Relaxed structures: Ca2Bi

In Ca2Bi, every Bi atom was replaced by As or Sb. Each began in the structure of Ca2Bi, and the atoms and the lattice relaxed within its symmetry.

Ca2Bi (I4/mmm), relaxed in PBEsol (VASP):
{"group": "I4/mmm", "cell": {"a": 4.791, "c": 16.81}, "sites": [["Bi", "4e", 0, 0, 0.1363], ["Ca", "4c", 0, 0.5, 0], ["Ca", "4e", 0, 0, 0.3259]]}

Ca2Bi (I4/mmm), relaxed in LDA (GPAW):
{"group": "I4/mmm", "cell": {"a": 4.714, "c": 16.596}, "sites": [["Bi", "4e", 0, 0, 0.1366], ["Ca", "4c", 0, 0.5, 0], ["Ca", "4e", 0, 0, 0.326]]}

Ca2As (I4/mmm), relaxed in PBEsol (VASP):
{"group": "I4/mmm", "cell": {"a": 4.488, "c": 15.72}, "sites": [["As", "4e", 0, 0, 0.1342], ["Ca", "4c", 0, 0.5, 0], ["Ca", "4e", 0, 0, 0.3205]]}

Ca2As (I4/mmm), relaxed in LDA (GPAW):
{"group": "I4/mmm", "cell": {"a": 4.411, "c": 15.555}, "sites": [["As", "4e", 0, 0, 0.1343], ["Ca", "4c", 0, 0.5, 0], ["Ca", "4e", 0, 0, 0.3206]]}

Ca2Sb (I4/mmm), relaxed in PBEsol (VASP):
{"group": "I4/mmm", "cell": {"a": 4.716, "c": 16.559}, "sites": [["Ca", "4c", 0, 0.5, 0], ["Ca", "4e", 0, 0, 0.3246], ["Sb", "4e", 0, 0, 0.1355]]}

Ca2Sb (I4/mmm), relaxed in LDA (GPAW):
{"group": "I4/mmm", "cell": {"a": 4.632, "c": 16.354}, "sites": [["Ca", "4c", 0, 0.5, 0], ["Ca", "4e", 0, 0, 0.3246], ["Sb", "4e", 0, 0, 0.1357]]}

Ca2Sb (I4/mmm), held on the lattice of Ca2Bi, relaxed in PBEsol (VASP):
{"group": "I4/mmm", "cell": {"a": 4.791, "c": 16.81}, "sites": [["Ca", "4c", 0, 0.5, 0], ["Ca", "4e", 0, 0, 0.3244], ["Sb", "4e", 0, 0, 0.1349]]}

Ca2Sb (I4/mmm), held on the lattice of Ca2Bi, relaxed in LDA (GPAW):
{"group": "I4/mmm", "cell": {"a": 4.715, "c": 16.598}, "sites": [["Ca", "4c", 0, 0.5, 0], ["Ca", "4e", 0, 0, 0.3244], ["Sb", "4e", 0, 0, 0.1351]]}
